Relaxed structures: Zn2STe

In Zn2STe, every Zn atom was replaced by Cd or Hg. Each began in the structure of Zn2STe, and the atoms and the lattice relaxed within its symmetry.

Zn2STe (R3m), relaxed in PBEsol (VASP):
{"group": "R3m", "cell": {"a": 4.047, "c": 19.86}, "sites": [["S", "3a", 0, 0, 0.8756], ["Te", "3a", 0, 0, 0.3735], ["Zn", "3a", 0, 0, 0.2415], ["Zn", "3a", 0, 0, 0.7594]]}

Cd2STe (R3m), relaxed in PBEsol (VASP):
{"group": "R3m", "cell": {"a": 4.352, "c": 21.434}, "sites": [["Cd", "3a", 0, 0, 0.2411], ["Cd", "3a", 0, 0, 0.7582], ["S", "3a", 0, 0, 0.1236], ["Te", "3a", 0, 0, 0.6272]]}

Hg2STe (R3m), relaxed in PBEsol (VASP):
{"group": "R3m", "cell": {"a": 4.384, "c": 21.587}, "sites": [["Hg", "3a", 0, 0, 0.2426], ["Hg", "3a", 0, 0, 0.7587], ["S", "3a", 0, 0, 0.8758], ["Te", "3a", 0, 0, 0.3729]]}

Hg2STe (R3m), relaxed in PBE (ABINIT):
{"group": "R3m", "cell": {"a": 4.47, "c": 21.989}, "sites": [["Hg", "3a", 0, 0, 0.2413], ["Hg", "3a", 0, 0, 0.7571], ["S", "3a", 0, 0, 0.1246], ["Te", "3a", 0, 0, 0.6269]]}
